Relaxed structures: AuInSn

Films of AuInSn were cut with (0001) or (10-11) faces. Each has the bulk's composition, and bare surfaces. Indices refer to the conventional cell of the ordered crystal (R-3m). On the cubic axes of the simpler crystal in which In and Sn aren't told apart, (0001) is of the type {111} and (10-11) is of the type {311}. The in-plane lattice was held at the bulk's, and all atoms relaxed.

The (10-11) surface of AuInSn (R-3m), 8.0 Å film, relaxed in PBEsol:
12
Lattice="4.6693 0 0 -2.3347 7.7439 0 0 0 19.957" pbc="T T F"
In 0 3.047 6.71
Sn 2.335 0.816 7.198
Au 0 5.728 7.368
Sn 2.335 6.397 8.475
Au 0 1.347 8.979
In 0 4.184 9.752
In 2.335 2.152 10.205
Au 2.335 4.989 10.978
Sn 2.335 7.683 11.482
Au 2.335 0.609 12.589
Sn 0 5.521 12.759
In 2.335 3.289 13.247
